Computed properties of Hf7AlC2N2 (Pmm2)

Hf7AlC2N2 was derived from Hf7TiC2N2 (Pmm2; itself made from Hf2N by substitution) by replacing Ti by Al.

The geometry is from r2SCAN (VASP, 520 eV cutoff) under symmetry constraints. Single-point runs followed with the hybrid HSE06 (VASP). Values from the machine-learned potential MACE-MPA-0 and BEEF-vdW (VASP) follow a separate relaxation.

Computing times, on virtual CPUs of a shared Intel Xeon server
Method | k-points | One run
r2SCAN (VASP) | 9×4×4 | not given
r2SCAN (GPAW) | 9×4×4 | 11 min on 8 CPUs
BEEF-vdW (VASP) | 9×4×4 | not given
SCAN (VASP) | 9×4×4 | not given
HSE06 (VASP) | 10×4×4 | not given
MACE-MPA-0 | n/a | under 1 s on 1 CPU
One run is the wall time to compute the 12-atom cell from scratch, at fixed geometry with those k-points, plus any analysis of its bands, orbitals and charges, which differs between methods. HSE06 (VASP) takes its exact exchange from every second k-point along each axis.

The formation energy's elemental references include diamond-cubic C. HSE06 tends to make a metal's bands too wide and its moments too large, so a GGA is often nearer to measurement. BEEF-vdW is a GGA with nonlocal correlation for dispersion forces, fitted with surface chemistry in mind. The density of states is a broadened average over interpolated bands, and can be 20% or more from the value at the Fermi level itself. The k-mesh alone can make changes of about 3% in the density of states, so its trend here is hardly resolved.

The crystal is orthorhombic (Pmm2). Its primitive cell in extended XYZ format, in Å:
12
Lattice="3.2665 0 0 0 7.5848 0 0 0 7.3801" pbc="T T T"
C 0 3.792 3.837
C 1.633 0 3.727
N 0 0 0.069
N 1.633 3.792 7.147
Al 1.633 3.792 5.114
Hf 0 5.329 7.327
Hf 0 2.255 7.327
Hf 1.633 3.792 2.154
Hf 0 1.561 3.767
Hf 0 6.023 3.767
Hf 1.633 0 1.508
Hf 1.633 0 5.919

Formation energy (eV/atom): r2SCAN gives −0.942, MACE-MPA-0 gives −0.858, BEEF-vdW gives −0.776
Volume per atom (Å³): r2SCAN gives 15.24, MACE-MPA-0 gives 15.34, BEEF-vdW gives 15.46
Density of states within 0.4 eV of E_F (states/eV per atom): r2SCAN gives 0.44, HSE06 gives 0.33, BEEF-vdW gives 0.50

It has no band gap in r2SCAN, and the states at the Fermi level are mainly Hf d. It has none in HSE06 either.

At 0 K, MACE-MPA-0 finds a vibration that is very soft or unstable.